Relaxed structures: Li2CO3

Biaxial strain was applied to Li2CO3 in the (001) plane. Positive strain is tensile. The atoms and the rest of the lattice relaxed, so that the only stress is the imposed one.

Li2CO3 (C2/c), relaxed in PBEsol (VASP):
{"group": "C2/c", "cell": {"a": 8.353, "b": 4.99, "c": 6.138, "beta": 114.5}, "sites": [["C", "4e", 0, 0.0659, 0.25], ["Li", "8f", 0.1967, 0.4472, 0.8352], ["O", "4e", 0, 0.3226, 0.25], ["O", "8f", 0.1472, 0.0651, 0.8131]]}

Li2CO3 (C2/c), relaxed in rev-vdW-DF2 (CP2K):
{"group": "C2/c", "cell": {"a": 8.449, "b": 5.048, "c": 6.178, "beta": 114.74}, "sites": [["C", "4e", 0, 0.0621, 0.25], ["Li", "8f", 0.1958, 0.4506, 0.8333], ["O", "4e", 0, 0.3183, 0.25], ["O", "8f", 0.1471, 0.0686, 0.8123]]}

Li2CO3 (C2/c), +0.8% biaxial strain in the (001) plane, relaxed in PBEsol (VASP):
{"group": "C2/c", "cell": {"a": 8.42, "b": 5.03, "c": 6.115, "beta": 115.72}, "sites": [["C", "4e", 0, 0.0669, 0.75], ["Li", "8f", 0.1953, 0.445, 0.3305], ["O", "4e", 0, 0.3218, 0.75], ["O", "8f", 0.1467, 0.0635, 0.3107]]}

Li2CO3 (C2/c), +0.8% biaxial strain in the (001) plane, relaxed in rev-vdW-DF2 (CP2K):
{"group": "C2/c", "cell": {"a": 8.502, "b": 5.088, "c": 6.161, "beta": 116.08}, "sites": [["C", "4e", 0, 0.0639, 0.25], ["Li", "8f", 0.1943, 0.4474, 0.8283], ["O", "4e", 0, 0.3182, 0.25], ["O", "8f", 0.1467, 0.0662, 0.8089]]}

Li2CO3 (C2/c), +1.6% biaxial strain in the (001) plane, relaxed in PBEsol (VASP):
{"group": "C2/c", "cell": {"a": 8.488, "b": 5.07, "c": 6.092, "beta": 116.92}, "sites": [["C", "4e", 0, 0.0683, 0.25], ["Li", "8f", 0.1937, 0.4424, 0.8252], ["O", "4e", 0, 0.3215, 0.25], ["O", "8f", 0.1462, 0.0614, 0.8087]]}

Li2CO3 (C2/c), +1.6% biaxial strain in the (001) plane, relaxed in rev-vdW-DF2 (CP2K):
{"group": "C2/c", "cell": {"a": 8.571, "b": 5.128, "c": 6.133, "beta": 117.35}, "sites": [["C", "4e", 0, 0.0688, 0.25], ["Li", "8f", 0.1924, 0.4417, 0.8206], ["O", "4e", 0, 0.3215, 0.25], ["O", "8f", 0.1465, 0.0605, 0.8094]]}

Li2CO3 (C2/c), +2.4% biaxial strain in the (001) plane, relaxed in PBEsol (VASP):
{"group": "C2/c", "cell": {"a": 8.556, "b": 5.11, "c": 6.066, "beta": 117.98}, "sites": [["C", "4e", 0, 0.0696, 0.25], ["Li", "8f", 0.1921, 0.4401, 0.82], ["O", "4e", 0, 0.3212, 0.25], ["O", "8f", 0.1455, 0.0593, 0.8072]]}

Li2CO3 (C2/c), +2.4% biaxial strain in the (001) plane, relaxed in rev-vdW-DF2 (CP2K):
{"group": "C2/c", "cell": {"a": 8.64, "b": 5.169, "c": 6.105, "beta": 118.38}, "sites": [["C", "4e", 0, 0.0699, 0.25], ["Li", "8f", 0.1907, 0.4394, 0.8146], ["O", "4e", 0, 0.3209, 0.25], ["O", "8f", 0.1459, 0.0588, 0.8085]]}

Li2CO3 (C2/c), +2.4% biaxial strain in the (001) plane, other dimensions held, relaxed in PBEsol (VASP):
{"group": "C2/c", "cell": {"a": 8.553, "b": 5.11, "c": 6.163, "beta": 115.01}, "sites": [["C", "4e", 0, 0.0645, 0.25], ["Li", "8f", 0.1951, 0.4478, 0.8318], ["O", "4e", 0, 0.3162, 0.25], ["O", "8f", 0.1445, 0.064, 0.8119]]}

Li2CO3 (C2/c), +2.4% biaxial strain in the (001) plane, other dimensions held, relaxed in rev-vdW-DF2 (CP2K):
{"group": "C2/c", "cell": {"a": 8.637, "b": 5.169, "c": 6.206, "beta": 114.98}, "sites": [["C", "4e", 0, 0.0625, 0.75], ["Li", "8f", 0.1944, 0.4499, 0.33], ["O", "4e", 0, 0.3138, 0.75], ["O", "8f", 0.1444, 0.0658, 0.3115]]}
